CsInHf2O6 (P4/mmm)

This crystal was derived from KYHf2O6 (P4/mmm; itself made from SrTiO3 by substitution) by replacing K by Cs, then replacing Y by In.

We optimised the atoms and lattice with plane-wave PBE in VASP, keeping the symmetry. We then ran SCAN (VASP) on the result. For comparison we relaxed it with the machine-learned potential MACE-MPA-0.

Computing times, on virtual CPUs of a shared server
Method | k-points | One run
PBE (VASP) | 6×6×3 | 94 s on 1 CPU
SCAN (VASP) | 6×6×3 | 4.3 min on 1 CPU
MACE-MPA-0 | n/a | under 1 s on 1 CPU
One run is the wall time to compute the 10-atom cell from scratch, at fixed geometry with those k-points, plus any analysis of its bands, orbitals and charges, which differs between methods.

A machine-learned potential finds that this structure, once disturbed, distorts and gains at least 145 meV per atom.

The crystal is tetragonal, P4/mmm (No. 123), with a = 4.176 Å, c = 8.183 Å. Its sites are O 4i (0, 1/2, 0.208), 1c (1/2, 1/2, 0), 1d (1/2, 1/2, 1/2); Cs 1b (0, 0, 1/2); In 1a (0, 0, 0); Hf 2h (1/2, 1/2, 0.242). Hf has 6 O at 1.98 to 2.11 Å.

Property | PBE | MACE-MPA-0 | SCAN
Band gap (eV) | 0.19 | n/a | 0.47
Formation energy (eV/atom) | −2.435 | −2.584 | n/a
Volume per atom (Å³) | 14.27 | 14.52 | n/a
Highest TO phonon at Γ (cm⁻¹) | 837 | 719 | n/a

At 0 K, PBE finds it unstable, with imaginary vibration at the zone centre (down to 161i cm⁻¹).